Crystal record: WRh3 (Pmmn)

The starting structure is a calculated one from the Alexandria database (agm002235406).

The geometry is from r2SCAN (our DFT code, 500 eV cutoff) under symmetry constraints. Single-point runs followed with the hybrid HSE06 (our DFT code). Values from PBEsol (our DFT code) and the machine-learned potential SevenNet-l3i5 follow a separate relaxation.

Computing times, on virtual CPUs of a shared AMD EPYC server
Method | k-points | One run
r2SCAN (our DFT code) | 9×7×8 | 74 s on 1 CPU
r2SCAN (VASP) | 9×7×8 | not given
PBEsol (our DFT code) | 9×7×8 | 61 s on 1 CPU
HLE17 (VASP) | 9×7×8 | not given
r2SCAN+SOC (our DFT code) | 9×7×8 | 97 s on 2 CPUs
HISS (our DFT code) | 9×7×8 | 91 s on 8 CPUs
HSE06 (our DFT code) | 9×7×8 | 67 s on 8 CPUs
SevenNet-l3i5 | n/a | under 1 s on 1 CPU
One run is the wall time to compute the 8-atom cell from scratch, at fixed geometry with those k-points, plus any analysis of its bands, orbitals and charges, which differs between methods.

HSE06 tends to make a metal's bands too wide and its moments too large, so a GGA is often nearer to measurement. The density of states is a broadened average over interpolated bands, and can be 20% or more from the value at the Fermi level itself.

Property | r2SCAN | HSE06 | PBEsol | SevenNet-l3i5
Formation energy (eV/atom) | −0.268 | n/a | −0.287 | −0.271
Volume per atom (Å³) | 14.07 | n/a | 13.89 | 14.55
Bulk modulus (GPa) | n/a | n/a | 318 | 261
Density of states at E_F (states/eV per atom) | 0.80 | 0.62 | 0.82 | n/a
Shear modulus (GPa) | n/a | n/a | 156 | 69
Debye temperature from elasticity (K) | n/a | n/a | 450 | 304
Highest phonon at Γ (cm⁻¹) | n/a | n/a | 254 | 217

It has no band gap in r2SCAN, and the states at the Fermi level are mainly Rh d. It has none in HISS or HSE06 either.

A sample of this composition has been made, with a cell that fits P63/mmc (quoted by Giessen et al., 1966).

At 0 K, PBEsol finds no imaginary vibration at the zone centre.

The crystal is orthorhombic (Pmmn). Its primitive cell in extended XYZ format, in Å:
8
Lattice="4.3203 0 0 0 5.4737 0 0 0 4.7606" pbc="T T T"
Rh 2.16 0 0.777
Rh 0 2.737 3.984
Rh 2.16 1.39 3.189
Rh 0 1.347 1.571
Rh 2.16 4.084 3.189
Rh 0 4.127 1.571
W 2.16 2.737 0.806
W 0 0 3.955